Relaxed structures: La3GeSe2

One point defect at a time was put into La3GeSe2: La vacancy (site 2 of 2); Se interstitial; La interstitial. The perfect cell has 30 atoms. Its lattice was held, and the atoms relaxed.

La3GeSe2 (Immm), relaxed in r2SCAN:
{"group": "Immm", "cell": {"a": 4.38, "b": 6.158, "c": 13.124}, "sites": [["Ge", "2d", 0, 0.5, 0], ["La", "2a", 0, 0, 0], ["La", "4i", 0, 0, 0.3391], ["Se", "4j", 0, 0.5, 0.3326]]}

La3GeSe2 (Immm), relaxed in PBEsol:
{"group": "Immm", "cell": {"a": 4.324, "b": 6.066, "c": 12.885}, "sites": [["Ge", "2d", 0, 0.5, 0], ["La", "2a", 0, 0, 0], ["La", "4i", 0, 0, 0.3364], ["Se", "4j", 0, 0.5, 0.3332]]}

A neutral La vacancy (site 2 of 2) in La3GeSe2 (Immm), 30-atom cell, relaxed in r2SCAN:
29
Lattice="6.57 -3.0791 6.5622 6.57 -3.0791 -6.5622 8.7599 6.1582 0" pbc="T T T"
Ge 10.95 0 -6.559
La 6.57 -3.079 -6.503
Se 8.831 -3.07 -4.435
La 8.749 -0.04 -4.439
La 13.15 0.04 -4.439
Se 13.069 3.07 -4.435
Se 15.306 -0.074 -2.217
Se 10.95 0 -2.2
Se 6.594 0.074 -2.217
La 10.906 -3.074 -2.099
La 10.994 3.074 -2.099
Ge 13.142 -3.083 0.001
La 4.427 -0.043 -0.031
La 8.746 -0.031 -0.02
La 13.154 0.031 -0.02
La 17.473 0.043 -0.031
Ge 8.757 3.083 0.001
Ge 8.828 -3.061 0.07
Ge 13.072 3.061 0.07
La 6.57 -3.079 2.073
La 10.979 -3.115 2.148
La 10.921 3.115 2.148
Se 6.57 0.002 2.193
Se 10.95 0 2.202
Se 15.33 -0.002 2.193
Se 8.752 -3.098 4.383
Se 13.147 3.098 4.383
La 8.755 -0.012 4.451
La 13.145 0.012 4.451

A neutral La vacancy (site 2 of 2) in La3GeSe2 (Immm), 30-atom cell, relaxed in PBEsol:
29
Lattice="6.4862 -3.0329 6.4424 6.4862 -3.0329 -6.4424 8.6485 6.0664 0" pbc="T T T"
La 6.486 -3.033 -6.39
Ge 10.81 0 -6.44
Se 8.7 -3.03 -4.343
La 8.638 -0.037 -4.326
La 12.983 0.037 -4.326
Se 12.921 3.03 -4.343
Se 6.498 0.045 -2.179
Se 10.81 0 -2.152
Se 15.123 -0.045 -2.179
La 10.777 -3.028 -2.106
La 10.844 3.028 -2.106
Ge 8.68 -3.016 0.047
Ge 12.969 -3.035 -0.002
La 4.368 -0.025 -0.024
La 8.632 -0.013 -0.02
La 12.989 0.013 -0.02
La 17.253 0.026 -0.024
Ge 8.652 3.036 -0.002
Ge 12.941 3.017 0.047
La 10.824 -3.062 2.132
La 6.486 -3.033 2.109
Se 10.81 0 2.148
La 10.797 3.063 2.132
Se 6.488 0.007 2.15
Se 15.133 -0.006 2.15
Se 8.647 -3.049 4.314
La 8.643 -0.009 4.332
La 12.978 0.01 4.332
Se 12.974 3.049 4.314

A neutral Se interstitial in La3GeSe2 (Immm), 30-atom cell, relaxed in r2SCAN:
31
Lattice="6.57 -3.0791 6.5622 6.57 -3.0791 -6.5622 8.7599 6.1582 0" pbc="T T T"
La 8.696 -0.076 -4.455
La 13.07 -0.059 -4.472
Se 8.733 -3.14 -4.398
Se 13.04 3.025 -4.416
Se 15.253 -0.212 -2.429
La 6.514 -3.024 -2.325
Se 10.887 -0.06 -2.213
Se 6.509 -0.018 -2.206
La 10.872 -3.131 -2.106
La 10.884 3.011 -2.102
Ge 13.079 -3.211 0
Ge 8.839 -2.975 0
La 13.019 -0.154 0
La 17.416 -0.091 0
La 4.336 -0.043 0
La 8.706 -0.046 0
Se 15.177 1.699 0
Ge 4.299 3.016 0
Ge 8.682 3.02 0
Ge 12.939 3.163 0
La 8.712 6.072 0
La 10.872 -3.131 2.106
La 10.884 3.011 2.102
Se 10.887 -0.06 2.213
Se 6.509 -0.018 2.206
La 6.514 -3.024 2.325
Se 15.253 -0.212 2.429
Se 8.733 -3.14 4.398
Se 13.04 3.025 4.416
La 8.696 -0.076 4.455
La 13.07 -0.059 4.472

A neutral Se interstitial in La3GeSe2 (Immm), 30-atom cell, relaxed in PBEsol:
31
Lattice="6.4862 -3.0329 6.4424 6.4862 -3.0329 -6.4424 8.6485 6.0664 0" pbc="T T T"
Se 8.66 -3.104 -4.365
La 12.902 -0.055 -4.363
Se 12.835 2.98 -4.377
La 8.587 -0.083 -4.35
La 6.431 -2.985 -2.417
Se 15.045 -0.177 -2.33
Se 10.746 -0.063 -2.161
Se 6.442 -0.022 -2.171
La 10.729 -3.087 -2.113
La 10.741 2.954 -2.124
Ge 12.897 -3.163 0
Ge 8.69 -2.977 0
La 12.885 -0.157 0
La 17.142 -0.101 0
La 4.32 -0.03 0
La 8.6 -0.039 0
Se 14.987 1.838 0
Ge 4.251 2.963 0
Ge 8.597 2.97 0
Ge 12.792 3.048 0
La 8.595 5.974 0
La 10.729 -3.087 2.113
La 10.741 2.954 2.124
Se 10.746 -0.063 2.161
Se 6.442 -0.022 2.171
Se 15.045 -0.177 2.33
La 6.431 -2.985 2.417
La 8.587 -0.083 4.35
Se 8.66 -3.104 4.365
La 12.902 -0.055 4.363
Se 12.835 2.98 4.377

A neutral La interstitial in La3GeSe2 (Immm), 30-atom cell, relaxed in r2SCAN:
31
Lattice="6.57 -3.0791 6.5622 6.57 -3.0791 -6.5622 8.7599 6.1582 0" pbc="T T T"
La 8.743 -0.069 -4.353
La 13.119 -0.066 -4.425
Se 8.769 -3.136 -4.282
Se 13.147 2.955 -4.131
La 10.997 -2.912 -2.283
Se 15.27 -0.06 -2.187
Se 6.62 -0.057 -2.075
Se 10.963 0.026 -2.14
La 10.945 3.04 -2.03
La 15.345 3.02 -2.031
La 10.92 -4.681 0.071
Ge 8.683 -3.017 0.071
Ge 13.217 -3.032 0.071
La 17.216 -0.28 0.071
La 4.398 -0.071 0.071
La 8.794 -0.025 0.071
La 13.132 -0.007 0.071
Ge 4.328 2.952 0.071
Ge 8.767 2.974 0.071
Ge 13.152 3.026 0.071
La 9.002 5.919 0.071
Se 6.62 -0.057 2.216
La 10.945 3.04 2.171
La 15.345 3.02 2.172
Se 15.27 -0.06 2.328
Se 10.963 0.026 2.281
La 10.997 -2.912 2.424
Se 13.147 2.955 4.272
Se 8.769 -3.136 4.423
La 8.743 -0.069 4.495
La 13.119 -0.066 4.567

A neutral La interstitial in La3GeSe2 (Immm), 30-atom cell, relaxed in PBEsol:
31
Lattice="6.4862 -3.0329 6.4424 6.4862 -3.0329 -6.4424 8.6485 6.0664 0" pbc="T T T"
La 12.956 -0.081 -4.314
Se 8.642 -3.085 -4.226
La 8.639 -0.065 -4.232
Se 12.964 2.91 -4.094
La 10.859 -2.883 -2.298
Se 15.079 -0.059 -2.139
Se 10.836 0.025 -2.099
Se 6.551 -0.064 -2.012
La 10.801 3.001 -2.025
La 15.14 2.975 -2.04
La 10.784 -4.532 0.069
Ge 8.528 -2.975 0.069
Ge 13.085 -2.977 0.069
La 17.034 -0.262 0.069
La 4.338 -0.077 0.069
La 8.71 -0.038 0.069
La 12.966 -0.004 0.069
Ge 4.272 2.902 0.069
Ge 8.655 2.918 0.069
Ge 12.982 2.979 0.069
La 8.839 5.829 0.069
Se 6.551 -0.064 2.151
Se 10.836 0.025 2.238
La 10.801 3.001 2.164
La 15.14 2.975 2.178
Se 15.079 -0.059 2.278
La 10.859 -2.883 2.437
Se 12.964 2.91 4.233
Se 8.642 -3.085 4.365
La 8.639 -0.065 4.371
La 12.956 -0.081 4.453
